Trigonal Zr3C2 from first principles

The starting structure is that of Zr3N2 (R-3c), with N replaced by C.

How was it computed?
VASP relaxed the cell in PBEsol, with PBE PAW potentials (C, Zr_sv), a 520 eV cutoff, Gaussian smearing of 0.1 eV. A copy was also relaxed with the machine-learned potential PET-OMAD-S.

Computing times, on virtual CPUs of a shared server
Method | k-points | One run
PBEsol (VASP) | 7×7×7 | 3.7 min on 2 CPUs
PET-OMAD-S | n/a | under 1 s on 1 CPU
One run is the wall time to compute the 10-atom cell from scratch, at fixed geometry with those k-points, plus any analysis of its bands, orbitals and charges, which differs between methods.

The density of states is a broadened average over interpolated bands, and can be 20% or more from the value at the Fermi level itself. The formation energy's elemental references include diamond-cubic C.

What does the calculation predict?
Property | Method and value
Formation energy (eV/atom) | PBEsol gives −0.695, PET-OMAD-S gives −0.713
Volume per atom (Å³) | PBEsol gives 15.08, PET-OMAD-S gives 15.07
Bulk modulus (GPa) | PET-OMAD-S gives 163
Density of states within 0.4 eV of E_F (states/eV per atom) | PBEsol gives 0.61

It has no band gap in PBEsol, and the states at the Fermi level are mainly Zr d.

What is known of its stability?
At 0 K, PET-OMAD-S finds no imaginary vibration in a supercell of 80 atoms.

Where are the atoms?
The crystal is trigonal (R-3c). Its primitive cell in fractional coordinates:
a, b, c = 6.285, 6.285, 6.285 Å; α, β, γ = 53.98°, 53.98°, 53.98°
C 0.8383 0.8383 0.8383
C 0.6617 0.6617 0.6617
C 0.3383 0.3383 0.3383
C 0.1617 0.1617 0.1617
Zr 0.9251 0.5749 0.25
Zr 0.5749 0.25 0.9251
Zr 0.25 0.9251 0.5749
Zr 0.75 0.0749 0.4251
Zr 0.4251 0.75 0.0749
Zr 0.0749 0.4251 0.75